Relaxed structures: Cs2PoBr6

In Cs2PoBr6, one Po atom in 4 was replaced by Al, In or Bi. All runs used one cell of 36 atoms, in which the atoms and the lattice relaxed.

Cs2PoBr6 (Fm-3m), relaxed in HSE06 (VASP):
{"group": "Fm-3m", "cell": {"a": 11.283}, "sites": [["Br", "24e", 0, 0, 0.2447], ["Cs", "8c", 0.25, 0.25, 0.25], ["Po", "4a", 0, 0, 0]]}

Cs2PoBr6 (Fm-3m), relaxed in N12-SX (VASP):
{"group": "Fm-3m", "cell": {"a": 11.173}, "sites": [["Br", "24e", 0, 0, 0.2475], ["Cs", "8c", 0.25, 0.25, 0.25], ["Po", "4a", 0, 0, 0]]}

Cs2PoBr6 (Fm-3m), relaxed in LDA (CP2K):
{"group": "Fm-3m", "cell": {"a": 10.71}, "sites": [["Br", "24e", 0, 0, 0.2587], ["Cs", "8c", 0.25, 0.25, 0.25], ["Po", "4a", 0, 0, 0]]}

Al substituting for Po in Cs2PoBr6 (Fm-3m), 1 in 4, spin-polarized, relaxed in r2SCAN (our DFT code):
{"group": "Pm-3m", "cell": {"a": 11.065}, "sites": [["Al", "1a", 0, 0, 0], ["Br", "6e", 0, 0, 0.2262], ["Br", "6f", 0.2502, 0.5, 0.5], ["Br", "12h", 0, 0.249, 0.5], ["Cs", "8g", 0.2482, 0.2482, 0.2482], ["Po", "3c", 0, 0.5, 0.5]]}

Al substituting for Po in Cs2PoBr6 (Fm-3m), 1 in 4, spin-polarized, relaxed in PBEsol (our DFT code):
{"group": "Pm-3m", "cell": {"a": 10.864}, "sites": [["Al", "1a", 0, 0, 0], ["Br", "6e", 0, 0, 0.2295], ["Br", "6f", 0.2541, 0.5, 0.5], ["Br", "12h", 0, 0.2457, 0.5], ["Cs", "8g", 0.2479, 0.2479, 0.2479], ["Po", "3c", 0, 0.5, 0.5]]}

Al substituting for Po in Cs2PoBr6 (Fm-3m), 1 in 4, spin-polarized, relaxed in r2SCAN+rVV10 (our DFT code):
{"group": "Pm-3m", "cell": {"a": 10.852}, "sites": [["Al", "1a", 0, 0, 0], ["Br", "6e", 0, 0, 0.2306], ["Br", "6f", 0.2542, 0.5, 0.5], ["Br", "12h", 0, 0.2448, 0.5], ["Cs", "8g", 0.2476, 0.2476, 0.2476], ["Po", "3c", 0, 0.5, 0.5]]}

Al substituting for Po in Cs2PoBr6 (Fm-3m), 1 in 4, spin-polarized, relaxed in LDA (CP2K) (doubtful):
{"group": "Pm-3m", "cell": {"a": 10.611}, "sites": [["Al", "1a", 0, 0, 0], ["Br", "6e", 0, 0, 0.2342], ["Br", "6f", 0.2601, 0.5, 0.5], ["Br", "12h", 0, 0.2385, 0.5], ["Cs", "8g", 0.2475, 0.2475, 0.2475], ["Po", "3c", 0, 0.5, 0.5]]}

In substituting for Po in Cs2PoBr6 (Fm-3m), 1 in 4, spin-polarized, relaxed in r2SCAN (our DFT code):
{"group": "Pm-3m", "cell": {"a": 11.092}, "sites": [["Br", "6e", 0, 0, 0.2424], ["Br", "6f", 0.2494, 0.5, 0.5], ["Br", "12h", 0, 0.25, 0.5], ["Cs", "8g", 0.2468, 0.2468, 0.2468], ["In", "1a", 0, 0, 0], ["Po", "3c", 0, 0.5, 0.5]]}

In substituting for Po in Cs2PoBr6 (Fm-3m), 1 in 4, spin-polarized, relaxed in PBEsol (our DFT code):
{"group": "Pm-3m", "cell": {"a": 10.897}, "sites": [["Br", "6e", 0, 0, 0.2456], ["Br", "6f", 0.2534, 0.5, 0.5], ["Br", "12h", 0, 0.2464, 0.5], ["Cs", "8g", 0.248, 0.248, 0.248], ["In", "1a", 0, 0, 0], ["Po", "3c", 0, 0.5, 0.5]]}

In substituting for Po in Cs2PoBr6 (Fm-3m), 1 in 4, spin-polarized, relaxed in r2SCAN+rVV10 (our DFT code):
{"group": "Pm-3m", "cell": {"a": 10.888}, "sites": [["Br", "6e", 0, 0, 0.2464], ["Br", "6f", 0.2534, 0.5, 0.5], ["Br", "12h", 0, 0.2461, 0.5], ["Cs", "8g", 0.247, 0.247, 0.247], ["In", "1a", 0, 0, 0], ["Po", "3c", 0, 0.5, 0.5]]}

In substituting for Po in Cs2PoBr6 (Fm-3m), 1 in 4, spin-polarized, relaxed in LDA (CP2K) (doubtful):
{"group": "Pm-3m", "cell": {"a": 10.648}, "sites": [["Br", "6e", 0, 0, 0.2503], ["Br", "6f", 0.2595, 0.5, 0.5], ["Br", "12h", 0, 0.2396, 0.5], ["Cs", "8g", 0.2482, 0.2482, 0.2482], ["In", "1a", 0, 0, 0], ["Po", "3c", 0, 0.5, 0.5]]}

Bi substituting for Po in Cs2PoBr6 (Fm-3m), 1 in 4, relaxed in r2SCAN (our DFT code):
{"group": "Pm-3m", "cell": {"a": 11.135}, "sites": [["Bi", "1a", 0, 0, 0], ["Br", "6e", 0, 0, 0.2502], ["Br", "6f", 0.249, 0.5, 0.5], ["Br", "12h", 0, 0.2509, 0.5], ["Cs", "8g", 0.2492, 0.2492, 0.2492], ["Po", "3c", 0, 0.5, 0.5]]}

Bi substituting for Po in Cs2PoBr6 (Fm-3m), 1 in 4, relaxed in PBEsol (our DFT code):
{"group": "Pm-3m", "cell": {"a": 10.938}, "sites": [["Bi", "1a", 0, 0, 0], ["Br", "6e", 0, 0, 0.2539], ["Br", "6f", 0.2525, 0.5, 0.5], ["Br", "12h", 0, 0.2478, 0.5], ["Cs", "8g", 0.2494, 0.2494, 0.2494], ["Po", "3c", 0, 0.5, 0.5]]}

Bi substituting for Po in Cs2PoBr6 (Fm-3m), 1 in 4, relaxed in r2SCAN+rVV10 (our DFT code):
{"group": "Pm-3m", "cell": {"a": 10.933}, "sites": [["Bi", "1a", 0, 0, 0], ["Br", "6e", 0, 0, 0.254], ["Br", "6f", 0.2529, 0.5, 0.5], ["Br", "12h", 0, 0.247, 0.5], ["Cs", "8g", 0.2489, 0.2489, 0.2489], ["Po", "3c", 0, 0.5, 0.5]]}

Bi substituting for Po in Cs2PoBr6 (Fm-3m), 1 in 4, relaxed in HSE06 (VASP):
{"group": "Pm-3m", "cell": {"a": 11.265}, "sites": [["Bi", "1a", 0, 0, 0], ["Br", "6e", 0, 0, 0.246], ["Br", "6f", 0.2449, 0.5, 0.5], ["Br", "12h", 0, 0.255, 0.5], ["Cs", "8g", 0.2496, 0.2496, 0.2496], ["Po", "3c", 0, 0.5, 0.5]]}

Bi substituting for Po in Cs2PoBr6 (Fm-3m), 1 in 4, relaxed in LDA (CP2K):
{"group": "Pm-3m", "cell": {"a": 10.686}, "sites": [["Bi", "1a", 0, 0, 0], ["Br", "6e", 0, 0, 0.2593], ["Br", "6f", 0.259, 0.5, 0.5], ["Br", "12h", 0, 0.2409, 0.5], ["Cs", "8g", 0.2485, 0.2485, 0.2485], ["Po", "3c", 0, 0.5, 0.5]]}
